Relaxed structures: MoSiC2

In MoSiC2, every Mo atom was replaced by V, Nb or W. Each began in the structure of MoSiC2, and the atoms and the lattice relaxed within its symmetry.

VSiC2 (R3m), relaxed in r2SCAN+SOC:
{"group": "R3m", "cell": {"a": 3.095, "c": 15.79}, "sites": [["C", "3a", 0, 0, 0.5041], ["C", "3a", 0, 0, 0.9959], ["Si", "3a", 0, 0, 0.8734], ["V", "3a", 0, 0, 0.3765]]}

NbSiC2 (R3m), relaxed in r2SCAN+SOC:
{"group": "R3m", "cell": {"a": 3.202, "c": 16.628}, "sites": [["C", "3a", 0, 0, 0.5084], ["C", "3a", 0, 0, 0.9906], ["Nb", "3a", 0, 0, 0.3772], ["Si", "3a", 0, 0, 0.8737]]}

WSiC2 (R3m), relaxed in r2SCAN+SOC:
{"group": "R3m", "cell": {"a": 3.097, "c": 16.764}, "sites": [["C", "3a", 0, 0, 0.0102], ["C", "3a", 0, 0, 0.4926], ["Si", "3a", 0, 0, 0.1268], ["W", "3a", 0, 0, 0.6204]]}

VSiC2 (R3m), held on the lattice of MoSiC2, relaxed in r2SCAN:
{"group": "R3m", "cell": {"a": 3.105, "c": 16.676}, "sites": [["C", "3a", 0, 0, 0.0044], ["C", "3a", 0, 0, 0.4956], ["Si", "3a", 0, 0, 0.1269], ["V", "3a", 0, 0, 0.623]]}

VSiC2 (R3m), held on the lattice of MoSiC2, relaxed in PBEsol:
{"group": "R3m", "cell": {"a": 3.09, "c": 16.646}, "sites": [["C", "3a", 0, 0, 0.5037], ["C", "3a", 0, 0, 0.9956], ["Si", "3a", 0, 0, 0.8732], ["V", "3a", 0, 0, 0.3775]]}

VSiC2 (R3m), held on the lattice of MoSiC2, relaxed in r2SCAN+SOC:
{"group": "R3m", "cell": {"a": 3.105, "c": 16.678}, "sites": [["C", "3a", 0, 0, 0.5044], ["C", "3a", 0, 0, 0.9955], ["Si", "3a", 0, 0, 0.8731], ["V", "3a", 0, 0, 0.377]]}
